Relaxed structures: Cu2HgGeS2Te2

In Cu2HgGeS2Te2, every Ge atom was replaced by Si or Pb. Each began in the structure of Cu2HgGeS2Te2, and the atoms and the lattice relaxed within its symmetry.

Cu2HgGeS2Te2 (Fmm2), relaxed in PBEsol (GPAW):
{"group": "Fmm2", "cell": {"a": 8.205, "b": 8.243, "c": 11.181}, "sites": [["Cu", "8b", 0.25, 0.25, 0.0014], ["Ge", "4a", 0, 0, 0.7148], ["Hg", "4a", 0, 0, 0.2172], ["S", "8d", 0.2258, 0, 0.591], ["Te", "8c", 0, 0.2353, 0.8675]]}

Cu2HgGeS2Te2 (Fmm2), relaxed in SG4 (VASP):
{"group": "Fmm2", "cell": {"a": 8.191, "b": 8.238, "c": 11.122}, "sites": [["Cu", "8b", 0.25, 0.25, 0.0028], ["Ge", "4a", 0, 0, 0.7138], ["Hg", "4a", 0, 0, 0.2167], ["S", "8d", 0.2249, 0, 0.5905], ["Te", "8c", 0, 0.2348, 0.8674]]}

Cu2HgSiS2Te2 (Fmm2), relaxed in PBEsol (GPAW):
{"group": "Fmm2", "cell": {"a": 8.178, "b": 8.236, "c": 10.933}, "sites": [["Cu", "8b", 0.25, 0.25, 0.0015], ["Hg", "4a", 0, 0, 0.2249], ["S", "8d", 0.2175, 0, 0.5938], ["Si", "4a", 0, 0, 0.7084], ["Te", "8c", 0, 0.2247, 0.8639]]}

Cu2HgSiS2Te2 (Fmm2), relaxed in SG4 (VASP):
{"group": "Fmm2", "cell": {"a": 8.172, "b": 8.234, "c": 10.862}, "sites": [["Cu", "8b", 0.25, 0.25, 0.0029], ["Hg", "4a", 0, 0, 0.2254], ["S", "8d", 0.2168, 0, 0.5931], ["Si", "4a", 0, 0, 0.7069], ["Te", "8c", 0, 0.2235, 0.8638]]}

Cu2HgPbS2Te2 (Fmm2), relaxed in PBEsol (GPAW):
{"group": "Fmm2", "cell": {"a": 8.248, "b": 8.407, "c": 11.911}, "sites": [["Cu", "8b", 0.25, 0.25, 0.0013], ["Hg", "4a", 0, 0, 0.7882], ["Pb", "4a", 0, 0, 0.2824], ["S", "8c", 0, 0.247, 0.9159], ["Te", "8d", 0.2396, 0, 0.6216]]}

Cu2HgPbS2Te2 (Fmm2), relaxed in SG4 (VASP):
{"group": "Fmm2", "cell": {"a": 8.219, "b": 8.413, "c": 11.897}, "sites": [["Cu", "8b", 0.25, 0.25, 0.0005], ["Hg", "4a", 0, 0, 0.7897], ["Pb", "4a", 0, 0, 0.2828], ["S", "8c", 0, 0.2463, 0.9164], ["Te", "8d", 0.2383, 0, 0.621]]}

Cu2HgPbS2Te2 (Fmm2), held on the lattice of Cu2HgGeS2Te2, relaxed in r2SCAN (VASP):
{"group": "Fmm2", "cell": {"a": 8.292, "b": 8.337, "c": 11.194}, "sites": [["Cu", "8b", 0.25, 0.25, 0.0017], ["Hg", "4a", 0, 0, 0.2088], ["Pb", "4a", 0, 0, 0.7205], ["S", "8d", 0.2482, 0, 0.5821], ["Te", "8c", 0, 0.2397, 0.3773]]}

Cu2HgPbS2Te2 (Fmm2), held on the lattice of Cu2HgGeS2Te2, relaxed in PBEsol (GPAW):
{"group": "Fmm2", "cell": {"a": 8.206, "b": 8.243, "c": 11.181}, "sites": [["Cu", "8b", 0.25, 0.25, 0.0016], ["Hg", "4a", 0, 0, 0.2083], ["Pb", "4a", 0, 0, 0.7209], ["S", "8d", 0.249, 0, 0.5818], ["Te", "8c", 0, 0.2382, 0.3778]]}

Cu2HgPbS2Te2 (Fmm2), held on the lattice of Cu2HgGeS2Te2, relaxed in SG4 (VASP):
{"group": "Fmm2", "cell": {"a": 8.191, "b": 8.238, "c": 11.122}, "sites": [["Cu", "8b", 0.25, 0.25, 0.0031], ["Hg", "4a", 0, 0, 0.2059], ["Pb", "4a", 0, 0, 0.7215], ["S", "8d", 0.2486, 0, 0.5809], ["Te", "8c", 0, 0.2363, 0.3782]]}
